Relaxed structures: Ba7Bi3N2

In Ba7Bi3N2, every Bi atom was replaced by Sc, As or Sb. Each began in the structure of Ba7Bi3N2, and the atoms and the lattice relaxed within its symmetry.

Ba7Sc3N2 (I4/mmm), unstable to distortion according to a learned potential, relaxed in PBEsol (VASP):
{"group": "I4/mmm", "cell": {"a": 4.944, "c": 37.418}, "sites": [["Ba", "2a", 0, 0, 0], ["Ba", "4e", 0, 0, 0.1757], ["Ba", "8g", 0, 0.5, 0.0894], ["N", "4e", 0, 0, 0.1112], ["Sc", "2b", 0, 0, 0.5], ["Sc", "4e", 0, 0, 0.2666]]}

Ba7As3N2 (I4/mmm), unstable to distortion according to a learned potential, relaxed in PBEsol (VASP):
{"group": "I4/mmm", "cell": {"a": 5.199, "c": 27.778}, "sites": [["As", "2b", 0, 0, 0.5], ["As", "4e", 0, 0, 0.3218], ["Ba", "2a", 0, 0, 0], ["Ba", "4e", 0, 0, 0.204], ["Ba", "8g", 0, 0.5, 0.0997], ["N", "4e", 0, 0, 0.1]]}

Ba7Sb3N2 (I4/mmm), relaxed in PBEsol (VASP):
{"group": "I4/mmm", "cell": {"a": 5.302, "c": 28.926}, "sites": [["Ba", "2a", 0, 0, 0], ["Ba", "4e", 0, 0, 0.1996], ["Ba", "8g", 0, 0.5, 0.0972], ["N", "4e", 0, 0, 0.0966], ["Sb", "2b", 0, 0, 0.5], ["Sb", "4e", 0, 0, 0.3207]]}

Ba7Sc3N2 (I4/mmm), held on the lattice of Ba7Bi3N2, relaxed in r2SCAN (VASP):
{"group": "I4/mmm", "cell": {"a": 5.422, "c": 29.642}, "sites": [["Ba", "2a", 0, 0, 0], ["Ba", "4e", 0, 0, 0.1857], ["Ba", "8g", 0, 0.5, 0.0969], ["N", "4e", 0, 0, 0.104], ["Sc", "2b", 0, 0, 0.5], ["Sc", "4e", 0, 0, 0.2931]]}

Ba7Sc3N2 (I4/mmm), held on the lattice of Ba7Bi3N2, relaxed in PBEsol (VASP):
{"group": "I4/mmm", "cell": {"a": 5.348, "c": 29.17}, "sites": [["Ba", "2a", 0, 0, 0], ["Ba", "4e", 0, 0, 0.1894], ["Ba", "8g", 0, 0.5, 0.0967], ["N", "4e", 0, 0, 0.1072], ["Sc", "2b", 0, 0, 0.5], ["Sc", "4e", 0, 0, 0.2999]]}
